Computed properties of Ge2Mg2S3Te (Cm)

Ge2Mg2S3Te was built from Pb2Sn2S3Te (Cm; itself made from PbS by substitution) by replacing Pb by Ge, then replacing Sn by Mg.

Method
The geometry is from PBEsol (GPAW, 550 eV cutoff) under symmetry constraints. Single-point runs followed with the hybrid HSE06 (VASP). Values from the machine-learned potential PET-MAD-S 1.6 follow a separate relaxation.

Computing times, on virtual CPUs of a shared Intel Xeon server
Method | k-points | One run
PBEsol (GPAW) | 7×7×4 | 3.3 min on 2 CPUs
r2SCAN (VASP) | 7×7×4 | not given
HSE06 (VASP) | 4×4×2 | not given
PET-MAD-S 1.6 | n/a | under 1 s on 1 CPU
One run is the wall time to compute the 8-atom cell from scratch, at fixed geometry with those k-points, plus any analysis of its bands, orbitals and charges, which differs between methods.

Spin-orbit coupling is left out of the properties listed below, though the crystal holds Te. The formation energy's elemental references include the S8 molecule.

Structure
The crystal is monoclinic, Cm (No. 8), with a = 12.888 Å, b = 3.842 Å, c = 6.738 Å, β = 98.2°. Its sites are S 2a (0.8919, 0, 0.636), 2a (0.1305, 0, 0.396), 2a (0.6352, 0, 0.859); Mg 2a (0.5075, 0, 0.528), 2a (0.7164, 0, 0.231); Te 2a (0.3766, 0, 0.147); Ge 2a (0.9941, 0, 0.967), 2a (0.2478, 0, 0.737).

Properties
Property | Method and value
Band gap (eV) | PBEsol gives 0.75, HSE06 gives 1.19
Formation energy (eV/atom) | PBEsol gives −0.726, PET-MAD-S 1.6 gives −0.788
Volume per atom (Å³) | PBEsol gives 20.64, PET-MAD-S 1.6 gives 21.76
Bulk modulus (GPa) | PET-MAD-S 1.6 gives 47
Harmonic-mean electron mass (m_e) | PBEsol gives 0.352
Harmonic-mean hole mass (m_e) | PBEsol gives 0.31

In PBEsol the gap is indirect; the valence edge is mainly S p and Ge s; the conduction edge is mainly Ge p and Mg s.

Stability
At 0 K, PET-MAD-S 1.6 finds no imaginary vibration in a supercell of 64 atoms.